Relaxed structures: Zr2Ti3

In Zr2Ti3, every Ti atom was replaced by Hf or Ta. Each began in the structure of Zr2Ti3, and the atoms and the lattice relaxed within its symmetry.

Zr2Hf3 (R-3m), unstable to distortion according to a learned potential, relaxed in PBEsol (VASP):
{"group": "R-3m", "cell": {"a": 4.943, "c": 15.229}, "sites": [["Hf", "3a", 0, 0, 0], ["Hf", "6c", 0, 0, 0.3963], ["Zr", "6c", 0, 0, 0.2017]]}

Zr2Hf3 (R-3m), held on the lattice of Zr2Ti3, relaxed in PBEsol (VASP):
{"group": "R-3m", "cell": {"a": 4.682, "c": 14.732}, "sites": [["Hf", "3a", 0, 0, 0], ["Hf", "6c", 0, 0, 0.3975], ["Zr", "6c", 0, 0, 0.201]]}
